Relaxed structures: Al6Ge5

In Al6Ge5, one Ge atom in 30 (4-fold site) was replaced by Zn or Se. All runs used one cell of 66 atoms, in which the atoms and the lattice relaxed.

Al6Ge5 (R-3c), relaxed in r2SCAN+D3(BJ):
{"group": "R-3c", "cell": {"a": 11.393, "c": 11.625}, "sites": [["Al", "36f", 0.0764, 0.2391, 0.9092], ["Ge", "12c", 0, 0, 0.1441], ["Ge", "18e", 0, 0.35, 0.75]]}

Zn substituting for Ge (4-fold site) in Al6Ge5 (R-3c), 1 in 30, relaxed in r2SCAN:
{"group": "P3", "cell": {"a": 11.483, "c": 11.622}, "sites": [["Al", "3d", 0.0729, 0.8299, 0.09], ["Al", "3d", 0.077, 0.2412, 0.5904], ["Al", "3d", 0.0933, 0.5894, 0.4245], ["Al", "3d", 0.0953, 0.4996, 0.9245], ["Al", "3d", 0.1718, 0.7431, 0.7418], ["Al", "3d", 0.1738, 0.4286, 0.2441], ["Al", "3d", 0.2365, 0.0823, 0.9173], ["Al", "3d", 0.2387, 0.1607, 0.4083], ["Al", "3d", 0.4263, 0.2571, 0.7585], ["Al", "3d", 0.4287, 0.1705, 0.258], ["Al", "3d", 0.5049, 0.0942, 0.5788], ["Al", "3d", 0.5064, 0.4127, 0.0754], ["Ge", "1a", 0, 0, 0.3534], ["Ge", "1a", 0, 0, 0.6301], ["Ge", "1a", 0, 0, 0.8576], ["Ge", "1b", "1/3", "2/3", 0.1891], ["Ge", "1b", "1/3", "2/3", 0.475], ["Ge", "1b", "1/3", "2/3", 0.6869], ["Ge", "1b", "1/3", "2/3", 0.9769], ["Ge", "1c", "2/3", "1/3", 0.0223], ["Ge", "1c", "2/3", "1/3", 0.3112], ["Ge", "1c", "2/3", "1/3", 0.5235], ["Ge", "1c", "2/3", "1/3", 0.8097], ["Ge", "3d", 0.0169, 0.335, 0.4171], ["Ge", "3d", 0.0179, 0.6774, 0.9149], ["Ge", "3d", 0.3296, 0.0138, 0.086], ["Ge", "3d", 0.3328, 0.3163, 0.5823], ["Ge", "3d", 0.3469, 0.0018, 0.7516], ["Ge", "3d", 0.3523, 0.3503, 0.2503], ["Zn", "1a", 0, 0, 0.1224]]}

Zn substituting for Ge (4-fold site) in Al6Ge5 (R-3c), 1 in 30, relaxed in PBEsol:
{"group": "P3", "cell": {"a": 11.447, "c": 11.59}, "sites": [["Al", "3d", 0.0713, 0.829, 0.0919], ["Al", "3d", 0.0763, 0.242, 0.5905], ["Al", "3d", 0.0932, 0.5908, 0.4251], ["Al", "3d", 0.0956, 0.4984, 0.9248], ["Al", "3d", 0.1705, 0.7415, 0.7421], ["Al", "3d", 0.1737, 0.429, 0.2449], ["Al", "3d", 0.236, 0.0812, 0.9169], ["Al", "3d", 0.237, 0.1601, 0.4082], ["Al", "3d", 0.4263, 0.2586, 0.7591], ["Al", "3d", 0.4288, 0.1695, 0.258], ["Al", "3d", 0.5042, 0.0944, 0.5796], ["Al", "3d", 0.5061, 0.4125, 0.076], ["Ge", "1a", 0, 0, 0.3458], ["Ge", "1a", 0, 0, 0.6258], ["Ge", "1a", 0, 0, 0.854], ["Ge", "1b", "1/3", "2/3", 0.1891], ["Ge", "1b", "1/3", "2/3", 0.4736], ["Ge", "1b", "1/3", "2/3", 0.6867], ["Ge", "1b", "1/3", "2/3", 0.9758], ["Ge", "1c", "2/3", "1/3", 0.0227], ["Ge", "1c", "2/3", "1/3", 0.3106], ["Ge", "1c", "2/3", "1/3", 0.5241], ["Ge", "1c", "2/3", "1/3", 0.8087], ["Ge", "3d", 0.0176, 0.3354, 0.4173], ["Ge", "3d", 0.0195, 0.6789, 0.9161], ["Ge", "3d", 0.3287, 0.0143, 0.0863], ["Ge", "3d", 0.3324, 0.3143, 0.5823], ["Ge", "3d", 0.3475, 0.002, 0.7521], ["Ge", "3d", 0.3542, 0.3515, 0.251], ["Zn", "1a", 0, 0, 0.1166]]}

Zn substituting for Ge (4-fold site) in Al6Ge5 (R-3c), 1 in 30, relaxed in HSE06:
{"group": "P3", "cell": {"a": 11.49, "c": 11.622}, "sites": [["Al", "3d", 0.0723, 0.8294, 0.0908], ["Al", "3d", 0.0774, 0.2407, 0.5907], ["Al", "3d", 0.0934, 0.5887, 0.4249], ["Al", "3d", 0.0956, 0.4999, 0.9243], ["Al", "3d", 0.171, 0.7418, 0.7415], ["Al", "3d", 0.1734, 0.4289, 0.2435], ["Al", "3d", 0.2377, 0.0812, 0.9149], ["Al", "3d", 0.2404, 0.1628, 0.4076], ["Al", "3d", 0.4272, 0.2579, 0.7583], ["Al", "3d", 0.4291, 0.1706, 0.2573], ["Al", "3d", 0.5039, 0.0947, 0.5779], ["Al", "3d", 0.506, 0.4123, 0.0748], ["Ge", "1a", 0, 0, 0.3626], ["Ge", "1a", 0, 0, 0.631], ["Ge", "1a", 0, 0, 0.8607], ["Ge", "1b", "1/3", "2/3", 0.1894], ["Ge", "1b", "1/3", "2/3", 0.4749], ["Ge", "1b", "1/3", "2/3", 0.6873], ["Ge", "1b", "1/3", "2/3", 0.9767], ["Ge", "1c", "2/3", "1/3", 0.0228], ["Ge", "1c", "2/3", "1/3", 0.3107], ["Ge", "1c", "2/3", "1/3", 0.5236], ["Ge", "1c", "2/3", "1/3", 0.8097], ["Ge", "3d", 0.0184, 0.334, 0.4168], ["Ge", "3d", 0.0191, 0.6795, 0.915], ["Ge", "3d", 0.3295, 0.0153, 0.0856], ["Ge", "3d", 0.3338, 0.3154, 0.5823], ["Ge", "3d", 0.3483, 0.0011, 0.751], ["Ge", "3d", 0.3546, 0.3532, 0.2505], ["Zn", "1a", 0, 0, 0.1271]]}

Se substituting for Ge (4-fold site) in Al6Ge5 (R-3c), 1 in 30, relaxed in r2SCAN:
{"group": "P3", "cell": {"a": 11.451, "c": 11.693}, "sites": [["Al", "3d", 0.0781, 0.2393, 0.5906], ["Al", "3d", 0.079, 0.8426, 0.0853], ["Al", "3d", 0.0939, 0.5923, 0.422], ["Al", "3d", 0.0945, 0.5039, 0.9231], ["Al", "3d", 0.1703, 0.4278, 0.2406], ["Al", "3d", 0.1706, 0.7411, 0.7417], ["Al", "3d", 0.2405, 0.0775, 0.9088], ["Al", "3d", 0.2455, 0.1646, 0.4117], ["Al", "3d", 0.4282, 0.2562, 0.7573], ["Al", "3d", 0.4283, 0.1698, 0.2568], ["Al", "3d", 0.5018, 0.4074, 0.0754], ["Al", "3d", 0.5026, 0.0935, 0.5754], ["Ge", "1a", 0, 0, 0.3926], ["Ge", "1a", 0, 0, 0.6426], ["Ge", "1a", 0, 0, 0.8614], ["Ge", "1b", "1/3", "2/3", 0.1863], ["Ge", "1b", "1/3", "2/3", 0.4748], ["Ge", "1b", "1/3", "2/3", 0.6858], ["Ge", "1b", "1/3", "2/3", 0.9753], ["Ge", "1c", "2/3", "1/3", 0.0235], ["Ge", "1c", "2/3", "1/3", 0.3115], ["Ge", "1c", "2/3", "1/3", 0.5232], ["Ge", "1c", "2/3", "1/3", 0.8126], ["Ge", "3d", 0.0014, 0.3498, 0.7495], ["Ge", "3d", 0.0167, 0.6827, 0.9156], ["Ge", "3d", 0.0185, 0.3352, 0.4159], ["Ge", "3d", 0.3349, 0.0174, 0.0825], ["Ge", "3d", 0.3352, 0.318, 0.5844], ["Ge", "3d", 0.3441, 0.344, 0.2467], ["Se", "1a", 0, 0, 0.161]]}

Se substituting for Ge (4-fold site) in Al6Ge5 (R-3c), 1 in 30, relaxed in PBEsol:
{"group": "P3", "cell": {"a": 11.412, "c": 11.667}, "sites": [["Al", "3d", 0.0771, 0.2387, 0.5905], ["Al", "3d", 0.0776, 0.8447, 0.0851], ["Al", "3d", 0.0939, 0.5938, 0.4207], ["Al", "3d", 0.0943, 0.503, 0.9231], ["Al", "3d", 0.1692, 0.4278, 0.2392], ["Al", "3d", 0.17, 0.74, 0.7417], ["Al", "3d", 0.2418, 0.077, 0.9082], ["Al", "3d", 0.2467, 0.1656, 0.4114], ["Al", "3d", 0.4288, 0.258, 0.757], ["Al", "3d", 0.4292, 0.1686, 0.2566], ["Al", "3d", 0.4999, 0.4053, 0.0754], ["Al", "3d", 0.5011, 0.0931, 0.5746], ["Ge", "1a", 0, 0, 0.3979], ["Ge", "1a", 0, 0, 0.6467], ["Ge", "1a", 0, 0, 0.8657], ["Ge", "1b", "1/3", "2/3", 0.186], ["Ge", "1b", "1/3", "2/3", 0.4731], ["Ge", "1b", "1/3", "2/3", 0.6852], ["Ge", "1b", "1/3", "2/3", 0.9738], ["Ge", "1c", "2/3", "1/3", 0.0248], ["Ge", "1c", "2/3", "1/3", 0.312], ["Ge", "1c", "2/3", "1/3", 0.5248], ["Ge", "1c", "2/3", "1/3", 0.813], ["Ge", "3d", 0, 0.6562, 0.2461], ["Ge", "3d", 0.0014, 0.3512, 0.7491], ["Ge", "3d", 0.0184, 0.6849, 0.9158], ["Ge", "3d", 0.0209, 0.3357, 0.4156], ["Ge", "3d", 0.3353, 0.3173, 0.5842], ["Ge", "3d", 0.3359, 0.0192, 0.082], ["Se", "1a", 0, 0, 0.1679]]}

Se substituting for Ge (4-fold site) in Al6Ge5 (R-3c), 1 in 30, relaxed in r2SCAN+D3(BJ):
{"group": "P3", "cell": {"a": 11.386, "c": 11.642}, "sites": [["Al", "3d", 0.0779, 0.2391, 0.5904], ["Al", "3d", 0.0788, 0.8431, 0.085], ["Al", "3d", 0.0938, 0.5926, 0.4217], ["Al", "3d", 0.0944, 0.5037, 0.923], ["Al", "3d", 0.1701, 0.4276, 0.2405], ["Al", "3d", 0.1704, 0.741, 0.7417], ["Al", "3d", 0.2409, 0.0774, 0.9088], ["Al", "3d", 0.2457, 0.1648, 0.4117], ["Al", "3d", 0.4282, 0.2565, 0.7571], ["Al", "3d", 0.4284, 0.1695, 0.2568], ["Al", "3d", 0.5015, 0.4071, 0.0755], ["Al", "3d", 0.5022, 0.0933, 0.5753], ["Ge", "1a", 0, 0, 0.3937], ["Ge", "1a", 0, 0, 0.6436], ["Ge", "1a", 0, 0, 0.8627], ["Ge", "1b", "1/3", "2/3", 0.1863], ["Ge", "1b", "1/3", "2/3", 0.4746], ["Ge", "1b", "1/3", "2/3", 0.6858], ["Ge", "1b", "1/3", "2/3", 0.9752], ["Ge", "1c", "2/3", "1/3", 0.0237], ["Ge", "1c", "2/3", "1/3", 0.3116], ["Ge", "1c", "2/3", "1/3", 0.5235], ["Ge", "1c", "2/3", "1/3", 0.8127], ["Ge", "3d", 0.0015, 0.3499, 0.7494], ["Ge", "3d", 0.0168, 0.6829, 0.9156], ["Ge", "3d", 0.0188, 0.3353, 0.4158], ["Ge", "3d", 0.335, 0.0176, 0.0825], ["Ge", "3d", 0.3352, 0.3181, 0.5843], ["Ge", "3d", 0.3438, 0.3437, 0.2465], ["Se", "1a", 0, 0, 0.162]]}

Se substituting for Ge (4-fold site) in Al6Ge5 (R-3c), 1 in 30, relaxed in HSE06:
{"group": "P3", "cell": {"a": 11.451, "c": 11.689}, "sites": [["Al", "3d", 0.0773, 0.2391, 0.5913], ["Al", "3d", 0.0789, 0.843, 0.0867], ["Al", "3d", 0.0941, 0.5927, 0.4222], ["Al", "3d", 0.0945, 0.504, 0.9236], ["Al", "3d", 0.1695, 0.4281, 0.2401], ["Al", "3d", 0.1704, 0.7408, 0.7416], ["Al", "3d", 0.2407, 0.077, 0.9073], ["Al", "3d", 0.2453, 0.1648, 0.411], ["Al", "3d", 0.4286, 0.1698, 0.257], ["Al", "3d", 0.4287, 0.2573, 0.7574], ["Al", "3d", 0.5011, 0.4065, 0.075], ["Al", "3d", 0.5024, 0.0936, 0.5747], ["Ge", "1a", 0, 0, 0.3927], ["Ge", "1a", 0, 0, 0.6429], ["Ge", "1a", 0, 0, 0.8621], ["Ge", "1b", "1/3", "2/3", 0.1865], ["Ge", "1b", "1/3", "2/3", 0.4744], ["Ge", "1b", "1/3", "2/3", 0.6861], ["Ge", "1b", "1/3", "2/3", 0.9749], ["Ge", "1c", "2/3", "1/3", 0.0241], ["Ge", "1c", "2/3", "1/3", 0.3113], ["Ge", "1c", "2/3", "1/3", 0.5237], ["Ge", "1c", "2/3", "1/3", 0.8126], ["Ge", "3d", 0.0003, 0.6541, 0.2467], ["Ge", "3d", 0.0012, 0.3521, 0.7494], ["Ge", "3d", 0.0185, 0.6852, 0.916], ["Ge", "3d", 0.0202, 0.3349, 0.4158], ["Ge", "3d", 0.3349, 0.3164, 0.5843], ["Ge", "3d", 0.3351, 0.0198, 0.082], ["Se", "1a", 0, 0, 0.1621]]}
